Relaxed structures: SrZn2PAs

In SrZn2PAs, every Sr atom was replaced by Ca, Ba or Eu. Each began in the structure of SrZn2PAs, and the atoms and the lattice relaxed within its symmetry.

SrZn2PAs (P3m1), relaxed in LDA (Quantum ESPRESSO):
{"group": "P3m1", "cell": {"a": 4.068, "c": 7.015}, "sites": [["As", "1c", "2/3", "1/3", 0.269], ["P", "1a", 0, 0, 0.7258], ["Sr", "1b", "1/3", "2/3", 0.9944], ["Zn", "1a", 0, 0, 0.3756], ["Zn", "1c", "2/3", "1/3", 0.6353]]}

BaZn2PAs (P3m1), relaxed in LDA (Quantum ESPRESSO):
{"group": "P3m1", "cell": {"a": 4.124, "c": 7.355}, "sites": [["As", "1c", "2/3", "1/3", 0.2827], ["Ba", "1b", "1/3", "2/3", 0.9946], ["P", "1a", 0, 0, 0.713], ["Zn", "1a", 0, 0, 0.3791], ["Zn", "1c", "2/3", "1/3", 0.6307]]}

EuZn2PAs (P3m1), spin-polarized, relaxed in PBEsol (VASP):
{"group": "P3m1", "cell": {"a": 4.096, "c": 6.807}, "sites": [["As", "1c", "2/3", "1/3", 0.2605], ["Eu", "1b", "1/3", "2/3", 0.9916], ["P", "1a", 0, 0, 0.7345], ["Zn", "1a", 0, 0, 0.3716], ["Zn", "1c", "2/3", "1/3", 0.6417]]}

BaZn2PAs (P3m1), held on the lattice of SrZn2PAs, relaxed in PBEsol (VASP):
{"group": "P3m1", "cell": {"a": 4.12, "c": 7.111}, "sites": [["As", "1c", "2/3", "1/3", 0.278], ["Ba", "1b", "1/3", "2/3", 0.9944], ["P", "1a", 0, 0, 0.718], ["Zn", "1a", 0, 0, 0.3768], ["Zn", "1c", "2/3", "1/3", 0.6328]]}
